Computed properties of Ba2CaRuSe6 (I4/m)

This crystal was built from Ba2CaRuO6 (I4/m) by replacing O by Se.

r2SCAN: meta-GGA DFT (VASP), gave the structure
PBEsol: plane-wave DFT (VASP), relaxed for itself
MACE-MPA-0: machine-learned potential, relaxed for itself

Computing times, on virtual CPUs of a shared Intel Xeon server
Method | k-points | One run
r2SCAN (VASP) | 6×6×6 | not given
r2SCAN (GPAW) | 6×6×6 | 18 min on 8 CPUs
PBEsol (VASP) | 6×6×6 | not given
mBEEF (VASP) | 6×6×6 | not given
HSE06 (VASP) | 6×6×6 | not given
MACE-MPA-0 | n/a | under 1 s on 1 CPU
One run is the wall time to compute the 10-atom cell from scratch, at fixed geometry with those k-points, plus any analysis of its bands, orbitals and charges, which differs between methods. HSE06 (VASP) takes its exact exchange from every second k-point along each axis.

An atom moved by 0.9 Å as the cell relaxed, so its bonds may not be those that it was built with. The cell's proportions changed by 24% as it relaxed. A machine-learned potential finds that this structure, once disturbed, distorts and gains at least 14 meV per atom. The density of states is a broadened average over interpolated bands, and can be 20% or more from the value at the Fermi level itself. The spins were started parallel, and another order may lie lower.

data_Ba2CaRuSe6
_symmetry_space_group_name_H-M 'I4/m'
_symmetry_Int_Tables_number 87
_cell_length_a 6.768
_cell_length_b 6.768
_cell_length_c 12.08
_cell_angle_alpha 90
_cell_angle_beta 90
_cell_angle_gamma 90
loop_
_atom_site_label
_atom_site_fract_x
_atom_site_fract_y
_atom_site_fract_z
Se1 0 0 0.2714
Se2 0.1477 0.3891 0
Ca1 0 0 0
Ru1 0 0 0.5
Ba1 0 0.5 0.25

Formation energy (eV/atom): r2SCAN gives −1.316, PBEsol gives −1.119, MACE-MPA-0 gives −1.163
Spin moment per atom (μB): r2SCAN gives 0.00, PBEsol gives 0.02
Volume per atom (Å³): r2SCAN gives 27.66, PBEsol gives 26.64, MACE-MPA-0 gives 28.36
Bulk modulus (GPa): MACE-MPA-0 gives 48
Density of states at E_F (states/eV per atom): r2SCAN gives 0.35, PBEsol gives 0.75

It has no band gap in r2SCAN, and the states at the Fermi level are mainly Ru d and Se p.

At 0 K, MACE-MPA-0 finds it unstable, with imaginary vibration at the zone centre (down to 70i cm⁻¹).